Relaxed structures: CuAlSe2

A uniaxial stress strained CuAlSe2 along [001]. Positive strain is tensile. The atoms and the rest of the lattice relaxed, so that the only stress is the imposed one.

CuAlSe2 (I-42d), relaxed in SCAN (VASP):
{"group": "I-42d", "cell": {"a": 5.581, "c": 11.008}, "sites": [["Al", "4b", 0, 0, 0.5], ["Cu", "4a", 0, 0, 0], ["Se", "8d", 0.2481, 0.75, 0.625]]}

CuAlSe2 (I-42d), -1% uniaxial strain along [001], relaxed in HSE06 (VASP):
{"group": "I-42d", "cell": {"a": 5.653, "c": 10.924}, "sites": [["Al", "4b", 0, 0, 0.5], ["Cu", "4a", 0, 0, 0], ["Se", "8d", 0.2427, 0.75, 0.625]]}

CuAlSe2 (I-42d), -1% uniaxial strain along [001], relaxed in PBEsol (VASP):
{"group": "I-42d", "cell": {"a": 5.583, "c": 10.926}, "sites": [["Al", "4b", 0, 0, 0.5], ["Cu", "4a", 0, 0, 0], ["Se", "8d", 0.2478, 0.75, 0.125]]}

CuAlSe2 (I-42d), -1% uniaxial strain along [001], relaxed in r2SCAN (VASP):
{"group": "I-42d", "cell": {"a": 5.617, "c": 10.928}, "sites": [["Al", "4b", 0, 0, 0.5], ["Cu", "4a", 0, 0, 0], ["Se", "8d", 0.2468, 0.75, 0.625]]}

CuAlSe2 (I-42d), -1% uniaxial strain along [001], relaxed in SCAN (VASP):
{"group": "I-42d", "cell": {"a": 5.605, "c": 10.898}, "sites": [["Al", "4b", 0, 0, 0.5], ["Cu", "4a", 0, 0, 0], ["Se", "8d", 0.2479, 0.75, 0.625]]}

CuAlSe2 (I-42d), -0.5% uniaxial strain along [001], relaxed in HSE06 (VASP):
{"group": "I-42d", "cell": {"a": 5.642, "c": 10.979}, "sites": [["Al", "4b", 0, 0, 0.5], ["Cu", "4a", 0, 0, 0], ["Se", "8d", 0.2428, 0.75, 0.625]]}

CuAlSe2 (I-42d), -0.5% uniaxial strain along [001], relaxed in PBEsol (VASP):
{"group": "I-42d", "cell": {"a": 5.573, "c": 10.981}, "sites": [["Al", "4b", 0, 0, 0.5], ["Cu", "4a", 0, 0, 0], ["Se", "8d", 0.2477, 0.75, 0.125]]}

CuAlSe2 (I-42d), -0.5% uniaxial strain along [001], relaxed in r2SCAN (VASP):
{"group": "I-42d", "cell": {"a": 5.606, "c": 10.984}, "sites": [["Al", "4b", 0, 0, 0.5], ["Cu", "4a", 0, 0, 0], ["Se", "8d", 0.2469, 0.75, 0.625]]}

CuAlSe2 (I-42d), -0.5% uniaxial strain along [001], relaxed in SCAN (VASP):
{"group": "I-42d", "cell": {"a": 5.593, "c": 10.953}, "sites": [["Al", "4b", 0, 0, 0.5], ["Cu", "4a", 0, 0, 0], ["Se", "8d", 0.248, 0.75, 0.625]]}

CuAlSe2 (I-42d), +0.5% uniaxial strain along [001], relaxed in HSE06 (VASP):
{"group": "I-42d", "cell": {"a": 5.619, "c": 11.09}, "sites": [["Al", "4b", 0, 0, 0.5], ["Cu", "4a", 0, 0, 0], ["Se", "8d", 0.243, 0.75, 0.625]]}

CuAlSe2 (I-42d), +0.5% uniaxial strain along [001], relaxed in PBEsol (VASP):
{"group": "I-42d", "cell": {"a": 5.551, "c": 11.091}, "sites": [["Al", "4b", 0, 0, 0.5], ["Cu", "4a", 0, 0, 0], ["Se", "8d", 0.2476, 0.75, 0.125]]}

CuAlSe2 (I-42d), +0.5% uniaxial strain along [001], relaxed in r2SCAN (VASP):
{"group": "I-42d", "cell": {"a": 5.584, "c": 11.094}, "sites": [["Al", "4b", 0, 0, 0.5], ["Cu", "4a", 0, 0, 0], ["Se", "8d", 0.247, 0.75, 0.625]]}

CuAlSe2 (I-42d), +0.5% uniaxial strain along [001], relaxed in SCAN (VASP):
{"group": "I-42d", "cell": {"a": 5.57, "c": 11.063}, "sites": [["Al", "4b", 0, 0, 0.5], ["Cu", "4a", 0, 0, 0], ["Se", "8d", 0.2482, 0.75, 0.625]]}

CuAlSe2 (I-42d), +1% uniaxial strain along [001], relaxed in HSE06 (VASP):
{"group": "I-42d", "cell": {"a": 5.608, "c": 11.145}, "sites": [["Al", "4b", 0, 0, 0.5], ["Cu", "4a", 0, 0, 0], ["Se", "8d", 0.2431, 0.75, 0.625]]}

CuAlSe2 (I-42d), +1% uniaxial strain along [001], relaxed in PBEsol (VASP):
{"group": "I-42d", "cell": {"a": 5.54, "c": 11.147}, "sites": [["Al", "4b", 0, 0, 0.5], ["Cu", "4a", 0, 0, 0], ["Se", "8d", 0.2475, 0.75, 0.125]]}

CuAlSe2 (I-42d), +1% uniaxial strain along [001], relaxed in r2SCAN (VASP):
{"group": "I-42d", "cell": {"a": 5.574, "c": 11.149}, "sites": [["Al", "4b", 0, 0, 0.5], ["Cu", "4a", 0, 0, 0], ["Se", "8d", 0.2471, 0.75, 0.625]]}

CuAlSe2 (I-42d), +1% uniaxial strain along [001], relaxed in SCAN (VASP):
{"group": "I-42d", "cell": {"a": 5.559, "c": 11.118}, "sites": [["Al", "4b", 0, 0, 0.5], ["Cu", "4a", 0, 0, 0], ["Se", "8d", 0.2483, 0.75, 0.625]]}

CuAlSe2 (I-42d), +1% uniaxial strain along [001], other dimensions held, relaxed in HSE06 (VASP):
{"group": "I-42d", "cell": {"a": 5.631, "c": 11.145}, "sites": [["Al", "4b", 0, 0, 0.5], ["Cu", "4a", 0, 0, 0], ["Se", "8d", 0.2426, 0.75, 0.625]]}

CuAlSe2 (I-42d), +1% uniaxial strain along [001], other dimensions held, relaxed in PBEsol (VASP):
{"group": "I-42d", "cell": {"a": 5.562, "c": 11.147}, "sites": [["Al", "4b", 0, 0, 0.5], ["Cu", "4a", 0, 0, 0], ["Se", "8d", 0.2478, 0.75, 0.125]]}

CuAlSe2 (I-42d), +1% uniaxial strain along [001], other dimensions held, relaxed in r2SCAN (VASP):
{"group": "I-42d", "cell": {"a": 5.595, "c": 11.149}, "sites": [["Al", "4b", 0, 0, 0.5], ["Cu", "4a", 0, 0, 0], ["Se", "8d", 0.2467, 0.75, 0.625]]}

CuAlSe2 (I-42d), +1% uniaxial strain along [001], other dimensions held, relaxed in SCAN (VASP):
{"group": "I-42d", "cell": {"a": 5.582, "c": 11.118}, "sites": [["Al", "4b", 0, 0, 0.5], ["Cu", "4a", 0, 0, 0], ["Se", "8d", 0.2479, 0.75, 0.625]]}
